Computed properties of V2NbCN2 (Imm2)

V2NbCN2 was built from Ta2NbCN2 (Imm2; itself made from TaN by substitution) by replacing Ta by V.

The geometry is from r2SCAN (500 eV cutoff) under symmetry constraints. Values from the hybrid HSE06 follow a separate relaxation.

Computing times, on virtual CPUs of a shared AMD EPYC server
Method | k-points | One run
r2SCAN | 8×8×8 | 2 min on 1 CPU
r2SCAN+SOC | 8×8×8 | 2 min on 2 CPUs
HSE06 | 8×8×8 | 89 s on 8 CPUs
PBEsol+DMFT (w2dynamics) | 8×8×8 | not given
One run is the wall time to compute the 12-atom cell from scratch, at fixed geometry with those k-points, plus any analysis of its bands, orbitals and charges, which differs between methods. DMFT's k-points and times are for primitive cells, which can have fewer atoms, and one run covers its bands and all the iterations of its loop.

The formation energy's elemental references include diamond-cubic C. The resistivity is only the part that phonons cause in a perfect, ordered crystal, by the Boltzmann equation with harmonic phonons and no thermal expansion. In tests, half of 74 compounds measured 1.1 to 2 times r2SCAN's value, or 1.2 to 2.1 times PBEsol's, in part from their defects. A quarter measured more, carbides often several times as much, and a few about a third less than was computed. The mean over directions is the inverse of the mean conductivity, and is near a polycrystal's value. HSE06 tends to make a metal's bands too wide and its moments too large, so a GGA is often nearer to measurement.

Formation energy (eV/atom): r2SCAN gives −0.882, HSE06 gives −0.847
Volume per atom (Å³): r2SCAN gives 10.32, HSE06 gives 10.10
Resistivity from phonons at 300 K (mean over directions), in μΩ cm: r2SCAN gives 31.5

It has no band gap in r2SCAN, and the states at the Fermi level are mainly V d. It has none in HSE06 either. The machine-learned potential SevenNet-0 has no result, as it relaxes the crystal to another structure. Dynamical mean-field theory (PBEsol+DMFT in w2dynamics; U = 3.1 eV and J = 0.48 eV on Nb d; U = 5.8 eV and J = 0.64 eV on V d; a static U of 6 eV on N p) describes the paramagnet at 600 K. Such results depend on U and J, and some true Mott insulators stay metals. The paramagnet is a Fermi liquid. It has a mass enhancement of 1.2 and no large unscreened d moment.

At 0 K, r2SCAN finds no imaginary vibration in a supercell of 96 atoms.

The crystal is orthorhombic (Imm2). Its primitive cell in POSCAR format:
V2NbCN2
1.0
-2.8002 4.422 2.4994
2.8002 -4.422 2.4994
2.8002 4.422 -2.4994
C N Nb V
2 4 2 4
Direct
0.6261 0.391 0.7648
0.6261 0.8613 0.2352
0.2524 0.8149 0.9381
0.8768 0.8149 0.5625
0.2524 0.3143 0.4375
0.8768 0.3143 0.0619
0.5842 0.2516 0.3326
0.9191 0.2516 0.6674
0.2421 0.9914 0.7493
0.2421 0.4927 0.2507
0.5855 0.751 0.8345
0.9165 0.751 0.1655